Relaxed structures: CdF2

One point defect at a time was put into a sheet of CdF2: F vacancy; Cd vacancy. The perfect cell has 36 atoms. Its lattice was held, and the atoms relaxed.

A neutral F vacancy in a sheet of CdF2, 36-atom cell, spin-polarized, relaxed in PBE (GPAW):
35
Lattice="10.6261 -6.135 0 0 12.27 0 0 0 15.4" pbc="T T F"
F 5.307 -1.019 6.645
F 7.084 2.045 6.643
F 5.319 5.116 6.645
F 0 8.173 6.645
F 3.542 8.18 6.643
F 7.136 -4.058 6.714
F 8.854 -1.083 6.714
F 3.49 2.077 6.714
F 1.773 5.052 6.714
F 8.908 5.141 6.714
F 1.718 11.276 6.714
Cd 5.302 -3.06 7.656
Cd 3.536 0.003 7.654
Cd 7.072 0.005 7.656
Cd 5.324 3.075 7.656
Cd 8.856 3.054 7.656
Cd 0 6.129 7.654
Cd 3.554 6.14 7.656
Cd 7.09 6.138 7.654
Cd 1.77 9.189 7.656
Cd 8.798 -3.035 7.89
Cd 1.828 3.1 7.89
Cd 0 12.204 7.89
F 8.865 -5.107 8.749
F 1.761 1.028 8.749
F 5.303 1.032 8.654
F 8.852 1.009 8.654
F 0 4.078 8.749
F 7.098 4.094 8.654
F 1.774 7.144 8.654
F 5.323 7.167 8.654
F 3.528 10.229 8.654
F 7.002 -1.998 8.752
F 3.624 4.137 8.752
F 0 10.13 8.752

A neutral Cd vacancy in a sheet of CdF2, 36-atom cell, spin-polarized, relaxed in PBE (GPAW):
35
Lattice="10.6261 -6.135 0 0 12.27 0 0 0 15.4" pbc="T T F"
F 2.041 -1.179 6.65
F 0 2.357 6.65
F 8.585 4.956 6.65
F 7.012 -4.048 6.659
F 8.834 -1.056 6.716
F 5.295 -0.987 6.716
F 7.124 2.043 6.716
F 3.614 2.087 6.659
F 1.793 5.079 6.716
F 5.331 5.148 6.716
F 0 8.096 6.659
F 3.502 8.178 6.716
Cd 5.313 -3.068 7.7
Cd 8.869 -3.092 7.7
Cd 3.513 0 7.7
Cd 7.084 0 7.7
Cd 1.757 3.043 7.7
Cd 5.313 3.068 7.7
Cd 8.869 3.092 7.7
Cd 0 6.135 7.7
Cd 3.542 6.135 7.7
Cd 7.113 6.135 7.7
Cd 1.757 9.227 7.7
F 3.614 -2.087 8.741
F 7.124 -2.043 8.684
F 5.295 0.987 8.684
F 8.834 1.056 8.684
F 7.012 4.048 8.741
F 3.502 4.092 8.684
F 0 4.174 8.741
F 5.331 7.122 8.684
F 1.793 7.191 8.684
F 8.585 -4.956 8.75
F 2.041 1.179 8.75
F 0 9.913 8.75
